Relaxed structures: Si2Ge3C

Shear strain was applied to Si2Ge3C between [010] and [100]. The strain is the decrease of the right angle between them, in hundredths of a radian. Indices refer to the conventional cell of the ordered crystal (Imm2). Only the atoms relaxed in the strained cells.

Si2Ge3C (Imm2), relaxed in SCAN+rVV10 (VASP):
{"group": "Imm2", "cell": {"a": 3.67, "b": 11.079, "c": 5.222}, "sites": [["C", "2b", 0, 0.5, 0.9965], ["Ge", "2a", 0, 0, 0.703], ["Ge", "4d", 0, 0.3523, 0.7765], ["Si", "4d", 0, 0.1642, 0.9987]]}

Si2Ge3C (Imm2), relaxed in HSEsol (our DFT code):
{"group": "Imm2", "cell": {"a": 3.646, "b": 11.047, "c": 5.207}, "sites": [["C", "2b", 0, 0.5, 0.9974], ["Ge", "2a", 0, 0, 0.701], ["Ge", "4d", 0, 0.3535, 0.7776], ["Si", "4d", 0, 0.1643, 0.9982]]}

Si2Ge3C (Imm2), +0.75% shear strain between [010] and [100], relaxed in r2SCAN (our DFT code):
{"group": "C2", "cell": {"a": 11.686, "b": 5.24, "c": 3.681, "beta": 107.93}, "sites": [["C", "2b", 0, 0.4963, 0.5], ["Ge", "2a", 0, 0.7027, 0], ["Ge", "4c", 0.1472, 0.2768, 0.6466], ["Si", "4c", 0.1643, 0.9988, 0.1636]]}

Si2Ge3C (Imm2), +0.75% shear strain between [010] and [100], relaxed in PBEsol (our DFT code):
{"group": "C2", "cell": {"a": 11.67, "b": 5.235, "c": 3.668, "beta": 107.89}, "sites": [["C", "2b", 0, 0.4975, 0.5], ["Ge", "2a", 0, 0.7009, 0], ["Ge", "4c", 0.1466, 0.2779, 0.6457], ["Si", "4c", 0.1642, 0.9979, 0.1632]]}

Si2Ge3C (Imm2), +0.75% shear strain between [010] and [100], relaxed in SCAN+rVV10 (VASP):
{"group": "C2", "cell": {"a": 11.645, "b": 5.224, "c": 3.669, "beta": 107.93}, "sites": [["C", "2b", 0, 0.4965, 0.5], ["Ge", "2a", 0, 0.703, 0], ["Ge", "4c", 0.1476, 0.2765, 0.6466], ["Si", "4c", 0.1642, 0.9987, 0.1632]]}

Si2Ge3C (Imm2), +0.75% shear strain between [010] and [100], relaxed in HSE06 (our DFT code):
{"group": "C2", "cell": {"a": 11.679, "b": 5.239, "c": 3.674, "beta": 107.9}, "sites": [["C", "2b", 0, 0.4969, 0.5], ["Ge", "2a", 0, 0.7015, 0], ["Ge", "4c", 0.1467, 0.2773, 0.6459], ["Si", "4c", 0.1643, 0.9985, 0.1635]]}

Si2Ge3C (Imm2), +0.75% shear strain between [010] and [100], relaxed in HSEsol (our DFT code):
{"group": "C2", "cell": {"a": 11.608, "b": 5.208, "c": 3.646, "beta": 107.88}, "sites": [["C", "2b", 0, 0.4974, 0.5], ["Ge", "2a", 0, 0.701, 0], ["Ge", "4c", 0.1465, 0.2776, 0.6457], ["Si", "4c", 0.1643, 0.9982, 0.1634]]}

Si2Ge3C (Imm2), +1.5% shear strain between [010] and [100], relaxed in r2SCAN (our DFT code):
{"group": "C2", "cell": {"a": 11.66, "b": 5.24, "c": 3.681, "beta": 107.54}, "sites": [["C", "2b", 0, 0.4963, 0.5], ["Ge", "2a", 0, 0.7027, 0], ["Ge", "4c", 0.1472, 0.2768, 0.6459], ["Si", "4c", 0.1643, 0.9988, 0.1628]]}

Si2Ge3C (Imm2), +1.5% shear strain between [010] and [100], relaxed in PBEsol (our DFT code):
{"group": "C2", "cell": {"a": 11.644, "b": 5.235, "c": 3.668, "beta": 107.5}, "sites": [["C", "2b", 0, 0.4975, 0.5], ["Ge", "2a", 0, 0.7009, 0], ["Ge", "4c", 0.1466, 0.278, 0.6448], ["Si", "4c", 0.1642, 0.9979, 0.1621]]}

Si2Ge3C (Imm2), +1.5% shear strain between [010] and [100], relaxed in SCAN+rVV10 (VASP):
{"group": "C2", "cell": {"a": 11.619, "b": 5.224, "c": 3.669, "beta": 107.55}, "sites": [["C", "2b", 0, 0.4964, 0.5], ["Ge", "2a", 0, 0.703, 0], ["Ge", "4c", 0.1477, 0.2766, 0.6472], ["Si", "4c", 0.1642, 0.9987, 0.1633]]}

Si2Ge3C (Imm2), +1.5% shear strain between [010] and [100], relaxed in HSE06 (our DFT code):
{"group": "C2", "cell": {"a": 11.653, "b": 5.239, "c": 3.674, "beta": 107.51}, "sites": [["C", "2b", 0, 0.4969, 0.5], ["Ge", "2a", 0, 0.7015, 0], ["Ge", "4c", 0.1467, 0.2773, 0.6451], ["Si", "4c", 0.1643, 0.9985, 0.1626]]}

Si2Ge3C (Imm2), +1.5% shear strain between [010] and [100], relaxed in HSEsol (our DFT code):
{"group": "C2", "cell": {"a": 11.582, "b": 5.208, "c": 3.646, "beta": 107.49}, "sites": [["C", "2b", 0, 0.4974, 0.5], ["Ge", "2a", 0, 0.701, 0], ["Ge", "4c", 0.1465, 0.2777, 0.6449], ["Si", "4c", 0.1643, 0.9982, 0.1624]]}

Si2Ge3C (Imm2), +2.25% shear strain between [010] and [100], relaxed in r2SCAN (our DFT code):
{"group": "C2", "cell": {"a": 11.634, "b": 5.24, "c": 3.681, "beta": 107.15}, "sites": [["C", "2b", 0, 0.4963, 0.5], ["Ge", "2a", 0, 0.7027, 0], ["Ge", "4c", 0.1472, 0.2768, 0.6452], ["Si", "4c", 0.1643, 0.9988, 0.162]]}

Si2Ge3C (Imm2), +2.25% shear strain between [010] and [100], relaxed in PBEsol (our DFT code):
{"group": "C2", "cell": {"a": 11.618, "b": 5.235, "c": 3.668, "beta": 107.11}, "sites": [["C", "2b", 0, 0.4975, 0.5], ["Ge", "2a", 0, 0.7009, 0], ["Ge", "4c", 0.1466, 0.278, 0.6439], ["Si", "4c", 0.1642, 0.9979, 0.1611]]}

Si2Ge3C (Imm2), +2.25% shear strain between [010] and [100], relaxed in SCAN+rVV10 (VASP):
{"group": "C2", "cell": {"a": 11.593, "b": 5.224, "c": 3.669, "beta": 107.16}, "sites": [["C", "2b", 0, 0.4964, 0.5], ["Ge", "2a", 0, 0.7029, 0], ["Ge", "4c", 0.1478, 0.2766, 0.6462], ["Si", "4c", 0.1642, 0.9988, 0.1621]]}

Si2Ge3C (Imm2), +2.25% shear strain between [010] and [100], relaxed in HSE06 (our DFT code):
{"group": "C2", "cell": {"a": 11.627, "b": 5.239, "c": 3.674, "beta": 107.12}, "sites": [["C", "2b", 0, 0.4969, 0.5], ["Ge", "2a", 0, 0.7015, 0], ["Ge", "4c", 0.1467, 0.2773, 0.6444], ["Si", "4c", 0.1643, 0.9985, 0.1617]]}

Si2Ge3C (Imm2), +2.25% shear strain between [010] and [100], relaxed in HSEsol (our DFT code):
{"group": "C2", "cell": {"a": 11.556, "b": 5.208, "c": 3.646, "beta": 107.1}, "sites": [["C", "2b", 0, 0.4974, 0.5], ["Ge", "2a", 0, 0.701, 0], ["Ge", "4c", 0.1466, 0.2777, 0.644], ["Si", "4c", 0.1643, 0.9982, 0.1614]]}

Si2Ge3C (Imm2), +2.25% shear strain between [010] and [100], relaxed in LDA (CP2K):
{"group": "C2", "cell": {"a": 11.482, "b": 5.176, "c": 3.626, "beta": 107.12}, "sites": [["C", "2b", 0, 0.4963, 0.5], ["Ge", "2a", 0, 0.7017, 0], ["Ge", "4c", 0.1468, 0.2776, 0.6443], ["Si", "4c", 0.1641, 0.9984, 0.1613]]}
